Trigonal YZr2Co9 from first principles

The starting structure is Materials Project mp-1215821.

Method
VASP relaxed the atoms and the lattice in PBE, with PBE PAW potentials (Co, Y_sv, Zr_sv), a 520 eV cutoff, Gaussian smearing of 0.1 eV and 7×7×7 k-points along the computed cell's own vectors. The spins are collinear and spin–orbit coupling is left out, so no moment has an orbital part. An atom's moment is the part within a sphere round it, so the atoms' moments needn't add up to the cell's. In a test, such moments on V to Ni lay typically 0.2 to 0.4 μB from measured ordered moments. In a test, a search of spin orders like the one below ended with antiparallel spins for three in four known antiferromagnets, and with parallel ones for seven in eight ferromagnets.

Computing times, on virtual CPUs of a shared server
Method | k-points | Work | Runs | Total CPU time
PBE (VASP) | 7×7×7 | 1 cell of 12 atoms, relaxed | 7 | 30 h
A total includes any relaxation, mostly from another method's geometry, and further runs for band edges, spin states, other properties or references, whose cells and meshes can differ.

The PBE formation energy is against the pure elements, each relaxed by the same method, and has no fitted corrections. In a test on known compounds, such values lay typically 0.05 eV per atom from measured enthalpies, and over 0.18 in one case of ten. It doesn't show whether the crystal is stable against other compounds.

Structure
The crystal is trigonal (R3m). Its 12-atom cell in JSON:
{"lattice_angstrom": [[-4.8471, 0.0, 0.0], [2.4235, -4.1977, 0.0], [2.4235, 1.3992, 8.0672]], "species": ["Co", "Co", "Co", "Co", "Co", "Co", "Co", "Co", "Co", "Y", "Zr", "Zr"], "fractional": [[0.1647, 0.5823, 0.2425], [0.6602, 0.5823, 0.2425], [0.6602, 0.0778, 0.2425], [0.8352, 0.4176, 0.7545], [0.3369, 0.4176, 0.7545], [0.3369, 0.9194, 0.7545], [0.6676, 0.3338, 0.0014], [0.3299, 0.6649, 0.9948], [0.9998, 0.4999, 0.4997], [0.2802, 0.1401, 0.4204], [0.7281, 0.8641, 0.5922], [0.0003, 0.0001, 0.0004]]}

Spin moments in μB, in the same order of atoms:
PBE: 1.28 1.28 1.28 1.13 1.13 1.13 1.25 1.25 1.01 −0.30 −0.32 −0.30

Results
Net spin moment of the 12-atom cell: PBE gives 9.27 μB
Formation energy: PBE gives −0.206 eV/atom
Volume: PBE gives 13.68 Å³ per atom

In PBE the state given has parallel spins, and no gap or one of under 0.1 eV. Its spins started with sizes of 2.5 μB on Co. The crystal was first relaxed from a start with parallel spins, and two other patterns of signs were then tried at that geometry. The first state is the one given. The nearest other had no atom with a moment of 0.1 μB or more, with a net moment of 0.00 μB for this cell, and lay 33 meV per atom of Co above it. An order that wasn't tried may lie lower. The relaxation kept the symmetry of the atoms and their starting spins. Any distortions of under 0.02 Å were then averaged out.